Relaxed structures: Pb3Cd2Te5

The amount of In in Pb3Cd2Te5 was varied, by putting it in place of one Cd atom in cells of 30 and 20 atoms. In each cell the atoms and the lattice relaxed.

In substituting for Cd in Pb3Cd2Te5 (C2/m), 16.7% In, relaxed in PBEsol (VASP):
30
Lattice="7.3502 -6.6483 0.022 7.3502 6.6483 0.022 -5.3171 0 9.4712" pbc="T T T"
Te 7.355 -0.01 0.032
Te 7.355 4.443 0.032
Pb 5.323 -2.23 1.039
Pb 5.332 2.216 1.028
Pb 12.673 0.014 1.061
Te 3.185 -0.024 1.946
Te 10.536 -2.192 1.968
Te 10.51 2.216 2.008
Cd 1.277 -2.212 2.82
Cd 8.627 -0.004 2.842
In 1.285 2.216 2.806
Te 6.818 -2.191 3.873
Te -0.532 -0.025 3.851
Te 6.865 2.216 3.862
Pb 4.681 -4.432 4.765
Pb 4.683 0.019 4.767
Pb 4.683 4.414 4.767
Te 2.529 -2.199 5.645
Te 9.879 -0.017 5.667
Te 2.518 2.216 5.701
Cd 8.091 -2.206 6.708
Cd 0.741 -0.01 6.686
Cd 8.103 2.216 6.662
Te -1.122 -2.234 7.527
Te 6.229 0.017 7.549
Te -1.112 2.216 7.534
Pb -3.272 -0.009 8.444
Pb 4.078 -2.207 8.466
Pb 4.063 2.216 8.502
Te 2.028 -4.432 9.434

In substituting for Cd in Pb3Cd2Te5 (C2/m), 25% In, relaxed in PBEsol (VASP):
20
Lattice="-7.3626 2.2141 -0.0132 -0.0074 8.8313 -0.0157 -2.0176 -2.1892 -9.5297" pbc="T T T"
Pb -4.06 2.23 -8.523
Pb -4.031 6.633 -8.525
Te -6.184 -0.013 -7.571
Te -6.218 4.467 -7.576
In -8.11 2.221 -6.737
Cd -8.112 6.645 -6.73
Te -2.555 2.251 -5.681
Te -2.554 6.6 -5.694
Pb -4.693 0.017 -4.762
Pb -4.731 4.428 -4.761
Te -6.871 6.655 -3.859
Te -6.852 2.207 -3.826
Cd -1.293 2.22 -2.86
Cd -1.295 6.627 -2.819
Te -3.164 4.414 -1.982
Te -3.144 8.843 -1.99
Pb -5.308 6.643 -1.062
Pb -5.315 2.204 -1.021
Te -0.01 2.219 -0.043
Te -7.355 8.823 -0.025
